Relaxed structures: NaTiS2

Superlattices of NaTiS2 and LiTiS2 were built with (10-10) interfaces. Each has n planes of Na and then n of Li, and n was varied. Indices refer to the conventional cell of the ordered crystal (P-3m1). Each stands free: its atoms and lattice relaxed, so the two kinds of layer share one in-plane lattice. The two pure crystals are given unstrained, in the same structure.

NaTiS2 (P-3m1), relaxed in r2SCAN+rVV10:
{"group": "P-3m1", "cell": {"a": 3.496, "c": 6.756}, "sites": [["Na", "1a", 0, 0, 0], ["S", "2d", "1/3", "2/3", 0.2875], ["Ti", "1b", 0, 0, 0.5]]}

NaTiS2 (P-3m1), relaxed in HISS:
{"group": "P-3m1", "cell": {"a": 3.473, "c": 6.803}, "sites": [["Na", "1a", 0, 0, 0], ["S", "2d", "1/3", "2/3", 0.2909], ["Ti", "1b", 0, 0, 0.5]]}

NaLiTi2S4 (P2/m), 1 + 1 superlattice, relaxed in PBEsol:
{"group": "P2/m", "cell": {"a": 5.935, "b": 3.42, "c": 6.537, "beta": 90.07}, "sites": [["Li", "1a", 0, 0, 0], ["Na", "1e", 0.5, 0.5, 0], ["S", "2m", 0.3294, 0, 0.7186], ["S", "2n", 0.1616, 0.5, 0.2752], ["Ti", "1c", 0, 0, 0.5], ["Ti", "1h", 0.5, 0.5, 0.5]]}

NaLiTi2S4 (P2/m), 1 + 1 superlattice, relaxed in r2SCAN+rVV10:
{"group": "P2/m", "cell": {"a": 6.012, "b": 3.465, "c": 6.501, "beta": 90.08}, "sites": [["Li", "1a", 0, 0, 0], ["Na", "1e", 0.5, 0.5, 0], ["S", "2m", 0.3297, 0, 0.7196], ["S", "2n", 0.1619, 0.5, 0.2742], ["Ti", "1c", 0, 0, 0.5], ["Ti", "1h", 0.5, 0.5, 0.5]]}

NaLiTi2S4 (P2/m), 1 + 1 superlattice, relaxed in HSE06:
{"group": "P2/m", "cell": {"a": 5.981, "b": 3.448, "c": 6.547, "beta": 90.04}, "sites": [["Li", "1a", 0, 0, 0], ["Na", "1e", 0.5, 0.5, 0], ["S", "2m", 0.3295, 0, 0.7175], ["S", "2n", 0.1618, 0.5, 0.2767], ["Ti", "1c", 0, 0, 0.5], ["Ti", "1h", 0.5, 0.5, 0.5]]}

NaLiTi2S4 (P2/m), 1 + 1 superlattice, relaxed in HISS:
{"group": "P2/m", "cell": {"a": 5.971, "b": 3.445, "c": 6.532, "beta": 90.05}, "sites": [["Li", "1a", 0, 0, 0], ["Na", "1e", 0.5, 0.5, 0], ["S", "2m", 0.329, 0, 0.2828], ["S", "2n", 0.1622, 0.5, 0.7216], ["Ti", "1c", 0, 0, 0.5], ["Ti", "1h", 0.5, 0.5, 0.5]]}

NaLiTi2S4 (P21/m), 2 + 2 superlattice, relaxed in PBEsol:
{"group": "P2_1/m", "cell": {"a": 6.507, "b": 3.42, "c": 11.865, "beta": 90.23}, "sites": [["Li", "2e", 0.0002, 0.25, 0.1206], ["Na", "2e", 0.0029, 0.25, 0.6238], ["S", "2e", 0.2635, 0.75, 0.0414], ["S", "2e", 0.274, 0.25, 0.7993], ["S", "2e", 0.2759, 0.25, 0.2832], ["S", "2e", 0.2969, 0.75, 0.5412], ["Ti", "2e", 0.499, 0.25, 0.114], ["Ti", "2e", 0.4992, 0.25, 0.6411]]}

NaLiTi2S4 (P21/m), 2 + 2 superlattice, relaxed in r2SCAN+rVV10:
{"group": "P2_1/m", "cell": {"a": 6.479, "b": 3.464, "c": 12.011, "beta": 90.19}, "sites": [["Li", "2e", 0.0006, 0.75, 0.8783], ["Na", "2e", 0.0022, 0.25, 0.6243], ["S", "2e", 0.2635, 0.75, 0.0413], ["S", "2e", 0.2749, 0.25, 0.7979], ["S", "2e", 0.2758, 0.25, 0.2845], ["S", "2e", 0.2926, 0.75, 0.5416], ["Ti", "2e", 0.4987, 0.25, 0.1146], ["Ti", "2e", 0.4998, 0.25, 0.6381]]}

NaLiTi2S4 (P21/m), 2 + 2 superlattice, relaxed in HSE06:
{"group": "P2_1/m", "cell": {"a": 6.521, "b": 3.445, "c": 11.98, "beta": 90.3}, "sites": [["Li", "2e", 0.0002, 0.75, 0.8788], ["Na", "2e", 0.0032, 0.25, 0.6245], ["S", "2e", 0.2619, 0.75, 0.0412], ["S", "2e", 0.2769, 0.25, 0.2833], ["S", "2e", 0.28, 0.25, 0.7982], ["S", "2e", 0.297, 0.75, 0.5418], ["Ti", "2e", 0.497, 0.25, 0.1102], ["Ti", "2e", 0.4992, 0.75, 0.36]]}

NaLiTi2S4 (P21/m), 2 + 2 superlattice, relaxed in HISS:
{"group": "P2_1/m", "cell": {"a": 6.505, "b": 3.446, "c": 11.998, "beta": 90.4}, "sites": [["Li", "2e", 0.001, 0.75, 0.8773], ["Na", "2e", 0.0036, 0.25, 0.6254], ["S", "2e", 0.2611, 0.75, 0.041], ["S", "2e", 0.2774, 0.25, 0.2831], ["S", "2e", 0.2847, 0.25, 0.7978], ["S", "2e", 0.2968, 0.75, 0.5422], ["Ti", "2e", 0.4954, 0.25, 0.1079], ["Ti", "2e", 0.4968, 0.75, 0.3618]]}

LiTiS2 (P-3m1), relaxed in r2SCAN:
{"group": "P-3m1", "cell": {"a": 3.441, "c": 6.192}, "sites": [["Li", "1a", 0, 0, 0], ["S", "2d", "1/3", "2/3", 0.2639], ["Ti", "1b", 0, 0, 0.5]]}

LiTiS2 (P-3m1), relaxed in r2SCAN+rVV10:
{"group": "P-3m1", "cell": {"a": 3.428, "c": 6.16}, "sites": [["Li", "1a", 0, 0, 0], ["S", "2d", "1/3", "2/3", 0.2624], ["Ti", "1b", 0, 0, 0.5]]}

LiTiS2 (P-3m1), relaxed in HSE06:
{"group": "P-3m1", "cell": {"a": 3.409, "c": 6.185}, "sites": [["Li", "1a", 0, 0, 0], ["S", "2d", "1/3", "2/3", 0.264], ["Ti", "1b", 0, 0, 0.5]]}

LiTiS2 (P-3m1), relaxed in HISS:
{"group": "P-3m1", "cell": {"a": 3.405, "c": 6.176}, "sites": [["Li", "1a", 0, 0, 0], ["S", "2d", "1/3", "2/3", 0.2654], ["Ti", "1b", 0, 0, 0.5]]}
